Ca4CoNi3Ga8 (Cm)

This crystal was modelled from BaNiGa2 (Cmcm) by replacing 25% of the Ni by Co in an ordered pattern, then replacing Ba by Ca.

Method
We optimised the atoms and lattice with plane-wave r2SCAN, keeping the symmetry. For comparison we relaxed it with the hybrid HSE06, PBEsol and the machine-learned potential SevenNet-l3i5.

Computing times, on virtual CPUs of a shared AMD EPYC server
Method | k-points | One run
r2SCAN | 5×5×5 | 3.5 min on 1 CPU
PBEsol | 5×5×5 | 3.3 min on 1 CPU
r2SCAN+rVV10 | 5×5×5 | 78 s on 2 CPUs
HSEsol | 5×5×5 | 2.6 min on 8 CPUs
HSE06 | 5×5×5 | 2.2 min on 8 CPUs
SevenNet-l3i5 | n/a | under 1 s on 1 CPU
One run is the wall time to compute the 16-atom cell from scratch, at fixed geometry with those k-points, plus any analysis of its bands, orbitals and charges, which differs between methods.

The properties listed below are for a state with no moment on Co or Ni. HSE06 tends to make a metal's bands too wide and its moments too large, so a GGA is often nearer to measurement. The density of states is a broadened average over interpolated bands, and can be 20% or more from the value at the Fermi level itself.

Structure
data_Ca4CoNi3Ga8
_symmetry_space_group_name_H-M 'Cm'
_symmetry_Int_Tables_number 8
_cell_length_a 7.993
_cell_length_b 13.751
_cell_length_c 5.602
_cell_angle_alpha 90
_cell_angle_beta 110.95
_cell_angle_gamma 90
loop_
_atom_site_label
_atom_site_fract_x
_atom_site_fract_y
_atom_site_fract_z
Co1 0.4847 0 0.4378
Ni1 0.9838 0 0.4356
Ni2 0.2657 0.2498 0.5632
Ga1 0.2059 0.4039 0.331
Ga2 0.2097 0.0958 0.3314
Ga3 0.0423 0.1542 0.6697
Ga4 0.0421 0.3475 0.6672
Ca1 0.8466 0 0.8887
Ca2 0.3487 0 0.892
Ca3 0.4025 0.2502 0.1104

Properties
Formation energy (eV/atom): r2SCAN gives −0.483, HSE06 gives −0.438, PBEsol gives −0.498, SevenNet-l3i5 gives −0.486
Volume per atom (Å³): r2SCAN gives 17.97, HSE06 gives 18.12, PBEsol gives 17.49, SevenNet-l3i5 gives 18.27
Density of states within 0.4 eV of E_F (states/eV per atom): r2SCAN gives 0.49, HSE06 gives 0.39, PBEsol gives 0.53

It has no band gap in r2SCAN. It has none in HSEsol or HSE06 either.